Relaxed structures: Au8ZnAl2

Films of Au8ZnAl2 with (001) faces were cut to different thicknesses. Each has the bulk's composition, and bare surfaces. Indices refer to the conventional cell of the ordered crystal (P-1). The in-plane lattice was held at the bulk's, and all atoms relaxed.

The (001) surface of Au8ZnAl2 (P-1), 6.6 Å film, relaxed in PBEsol:
11
Lattice="4.8306 0.0005 0 -0.5064 5.7745 0 0 0 17.9569" pbc="T T F"
Au 2.057 1.123 6.711
Au 2.223 4.089 6.812
Al -0.289 5.199 6.803
Au 4.554 2.57 6.968
Au 3.838 0.456 8.799
Zn 2.21 2.458 8.978
Au 0.583 4.46 9.158
Au -0.133 2.345 10.988
Au 2.198 0.827 11.145
Au 2.364 3.793 11.246
Al 4.204 5.491 11.154

The (001) surface of Au8ZnAl2 (P-1), 13.2 Å film, relaxed in PBEsol:
22
Lattice="4.8306 0.0005 0 -0.5064 5.7745 0 0 0 24.5488" pbc="T T F"
Au 2.004 1.192 6.686
Au 2.159 4.136 6.781
Al -0.308 5.22 6.791
Au 4.489 2.595 7.039
Au 3.696 0.33 8.775
Zn 2.374 2.588 8.96
Au 0.603 4.492 9.181
Au 4.51 2.244 10.667
Au 2.052 0.731 11.122
Al 4.003 5.35 11.127
Au 2.092 3.651 11.429
Au -0.291 3.722 13.12
Au 0.255 0.868 13.426
Al 2.628 2.024 13.422
Au 2.122 5.13 13.882
Au 1.198 2.881 15.368
Zn 4.257 4.785 15.589
Au 3.441 1.269 15.774
Au 2.142 4.778 17.51
Al 2.108 2.153 17.758
Au 4.473 3.238 17.767
Au 0.303 0.407 17.863

The (001) surface of Au8ZnAl2 (P-1), 19.8 Å film, relaxed in PBEsol:
33
Lattice="4.8306 0.0005 0 -0.5064 5.7745 0 0 0 31.1408" pbc="T T F"
Au 2.089 1.461 6.685
Au 2.208 4.404 6.729
Al -0.232 5.493 6.798
Au 4.562 2.83 6.88
Au 3.69 0.464 8.788
Zn 2.759 2.988 8.895
Au 0.581 4.495 9.157
Au 4.505 2.25 10.749
Au 2.044 0.723 11.134
Al 3.987 5.346 11.102
Au 2.059 3.663 11.428
Au 4.487 3.752 13.132
Au 0.199 0.858 13.376
Al 2.576 2.018 13.416
Au 2.07 5.083 13.996
Au 1.08 2.756 15.367
Zn -0.41 4.915 15.57
Au 3.438 1.3 15.774
Au 1.941 4.748 17.144
Al 1.942 2.038 17.725
Au 4.318 3.198 17.764
Au 0.031 0.305 18.009
Au 2.458 0.393 19.713
Au 2.474 3.333 20.006
Al 0.024 4.485 20.038
Au 0.013 1.806 20.392
Au 3.43 5.336 21.983
Zn 1.758 1.068 22.246
Au 0.827 3.592 22.353
Au -0.044 1.227 24.26
Al 4.244 4.338 24.342
Au 1.803 5.427 24.412
Au 2.428 2.596 24.455
